Relaxed structures: MnFePtNi

Biaxial strain was applied to MnFePtNi in the (010) plane. Positive strain is tensile. Indices refer to the conventional cell of the ordered crystal (Pmm2). The atoms and the rest of the lattice relaxed, so that the only stress is the imposed one.

MnFePtNi (Pmm2), +1% biaxial strain in the (010) plane, spin-polarized, relaxed in PBE (doubtful):
{"group": "Pmm2", "cell": {"a": 2.753, "b": 3.546, "c": 5.45}, "sites": [["Fe", "1a", 0, 0, 0.9891], ["Mn", "1a", 0, 0, 0.509], ["Ni", "1d", 0.5, 0.5, 0.7563], ["Pt", "1d", 0.5, 0.5, 0.2456]]}

MnFePtNi (Pmm2), +2% biaxial strain in the (010) plane, spin-polarized, relaxed in PBE (doubtful):
{"group": "Pmm2", "cell": {"a": 2.78, "b": 3.501, "c": 5.504}, "sites": [["Fe", "1a", 0, 0, 0.9885], ["Mn", "1a", 0, 0, 0.5094], ["Ni", "1d", 0.5, 0.5, 0.7569], ["Pt", "1d", 0.5, 0.5, 0.2452]]}

MnFePtNi (Pmm2), +3% biaxial strain in the (010) plane, spin-polarized, relaxed in PBE (doubtful):
{"group": "Pmm2", "cell": {"a": 2.807, "b": 3.455, "c": 5.558}, "sites": [["Fe", "1a", 0, 0, 0.9878], ["Mn", "1a", 0, 0, 0.5099], ["Ni", "1d", 0.5, 0.5, 0.7576], ["Pt", "1d", 0.5, 0.5, 0.2447]]}

MnFePtNi (Pmm2), +3% biaxial strain in the (010) plane, other dimensions held, spin-polarized, relaxed in PBE (doubtful):
{"group": "Pmm2", "cell": {"a": 2.807, "b": 3.589, "c": 5.558}, "sites": [["Fe", "1a", 0, 0, 0.9901], ["Mn", "1a", 0, 0, 0.5076], ["Ni", "1d", 0.5, 0.5, 0.7579], ["Pt", "1d", 0.5, 0.5, 0.2445]]}
